Relaxed structures: Cu3TeS3Cl

The amount of Cd in strained Cu3TeS3Cl was varied, by putting it in place of one Cu atom (site 2 of 2) in cells of 32 and 16 atoms. In each cell the atoms and the lattice normal to the strained plane relaxed.

Cu3TeS3Cl (Cm), under -1.6% of biaxial strain in the (10-10) plane, relaxed in PBE (VASP):
{"group": "Cm", "cell": {"a": 7.988, "b": 7.319, "c": 5.569, "beta": 95.53}, "sites": [["Cl", "2a", 0.0675, 0.5, 0.4335], ["Cu", "2a", 0.2668, 0.5, 0.7984], ["Cu", "4b", 0.4828, 0.2901, 0.2296], ["S", "2a", 0.4729, 0.5, 0.5299], ["S", "4b", 0.2225, 0.2512, 0.0286], ["Te", "2a", 0.2547, 0, 0.7491]]}

Cd substituting for Cu (site 2 of 2) in Cu3TeS3Cl (Cm), under -1.6% of biaxial strain in the (10-10) plane, 8.33% Cd, relaxed in PBE (VASP):
32
Lattice="-7.3186 3.4961 -4.5672 7.3186 3.4961 -4.5672 0 -3.1775 -8.8816" pbc="T T T"
S 0 2.198 -15.784
Cu -3.603 2.817 -13.264
Cu 3.603 2.817 -13.264
Te 0 2.973 -13.04
S -5.419 1.739 -12.404
S 5.419 1.739 -12.404
S -1.891 1.659 -12.29
S 1.891 1.659 -12.29
Cl -3.674 -0.809 -11.163
Cl 3.674 -0.809 -11.163
Cu 0 6.088 -11.208
Cu -5.183 2.708 -10.345
Cu -2.225 2.709 -10.298
Cu 2.225 2.709 -10.298
Cu 5.183 2.708 -10.345
S -1.763 5.008 -10.194
S 1.763 5.008 -10.194
Cl 0 2.495 -9.138
S -3.696 1.623 -8.987
S 3.696 1.623 -8.987
Te 0 -0.675 -8.93
Cu -1.629 6.111 -8.237
Cu 1.629 6.111 -8.237
Te -3.78 2.708 -6.745
Te 3.78 2.708 -6.745
Cd 0 2.919 -6.571
S -1.94 1.529 -5.572
S 1.94 1.529 -5.572
Cl 0 -0.948 -4.568
Cu -1.588 2.506 -3.53
Cu 1.588 2.506 -3.53
S 0 1.418 -2.317

Cd substituting for Cu (site 2 of 2) in Cu3TeS3Cl (Cm), under -1.6% of biaxial strain in the (10-10) plane, 16.7% Cd, relaxed in PBE (VASP):
16
Lattice="7.3186 0 0 -3.6593 -0.2838 6.878 0 -6.593 -4.2858" pbc="T T T"
S 1.845 -5.237 -3.154
S 5.473 -5.237 -3.154
Cu 2.255 -4.303 -1.092
Cu 5.064 -4.303 -1.092
S 1.752 -2.007 -1.05
S 5.566 -2.007 -1.05
Cl 0 -4.592 -0.038
S 3.659 -5.415 0.283
Cu 1.625 -0.964 0.946
Cu 5.693 -0.964 0.946
S 0 -1.631 2.325
Cl 3.659 -1.194 2.32
Cd 0 -4.091 2.521
Te 3.659 -4.328 2.638
Cu 3.659 -1.163 4.8
Te 0 -0.975 5.142
